Relaxed structures: SnPt3S4

In SnPt3S4, every Sn atom was replaced by Ge or Pb. Each began in the structure of SnPt3S4, and the atoms and the lattice relaxed within its symmetry.

GePt3S4 (Pmmm), held on the lattice of SnPt3S4, relaxed in LDA (VASP):
{"group": "Pmmm", "cell": {"a": 3.425, "b": 3.588, "c": 12.851}, "sites": [["Ge", "1g", 0, 0.5, 0.5], ["Pt", "1e", 0, 0.5, 0], ["Pt", "2s", 0.5, 0, 0.2378], ["S", "2q", 0, 0, 0.1171], ["S", "2q", 0, 0, 0.3581]]}
